Crystal record: In2TeSe (P4mm)

The starting structure is a calculated one from the Alexandria database (agm003180570).

PBEsol: plane-wave DFT (our DFT code), gave the structure
HSE06: hybrid DFT (our DFT code), relaxed for itself

Computing times, on virtual CPUs of a shared AMD EPYC server
Method | k-points | One run
PBEsol (our DFT code) | 9×9×6 | 38 s on 1 CPU
r2SCAN (our DFT code) | 9×9×6 | 45 s on 1 CPU
OFR2 (VASP) | 9×9×6 | not given
HSE06 (our DFT code) | 7×7×5 | 84 s on 2 CPUs
One run is the wall time to compute the 4-atom cell from scratch, at fixed geometry with those k-points, plus any analysis of its bands, orbitals and charges, which differs between methods.

The plasma energy is the unscreened one, from the bands' slopes on the Fermi surface, which was sampled on a fine grid of its own, and not on the k-mesh. It is not the plasmon's energy, which is shifted by transitions between bands. Among metals that have been measured, Drude fits to optical data mostly come within 10% of such values for simple and noble metals. They are up to about 40% lower for transition metals and their compounds, and lower still for strongly correlated ones. The mean over directions is a root mean square. The resistivity is only the part that phonons cause in a perfect, ordered crystal, by the Boltzmann equation with harmonic phonons and no thermal expansion. In tests, half of 74 compounds measured 1.1 to 2 times r2SCAN's value, or 1.2 to 2.1 times PBEsol's, in part from their defects. A quarter measured more, carbides often several times as much, and a few about a third less than was computed. The mean over directions is the inverse of the mean conductivity, and is near a polycrystal's value. HSE06 tends to make a metal's bands too wide and its moments too large, so a GGA is often nearer to measurement.

The crystal is tetragonal (P4mm). Its primitive cell in extended XYZ format, in Å:
4
Lattice="4.2073 0 0 0 4.2073 0 0 0 6.1545" pbc="T T T"
Se 2.104 2.104 0.021
In 0 0 0.016
In 2.104 2.104 2.8
Te 0 0 3.13

Property | Method and value
Formation energy (eV/atom) | PBEsol gives −0.342, HSE06 gives −0.384
Volume per atom (Å³) | PBEsol gives 27.24, HSE06 gives 28.84
Resistivity from phonons at 300 K (mean over directions), in μΩ cm | PBEsol gives 34.0
Drude plasma energy (mean over directions), in eV | PBEsol gives 6.00

It has no band gap in PBEsol, and the states at the Fermi level are mainly In s and Se p. It has none in HSE06 either.

At 0 K, PBEsol finds no imaginary vibration in a supercell of 72 atoms, though r2SCAN in our DFT code finds an imaginary vibration in a supercell of 72 atoms, which may only come from too few k-points.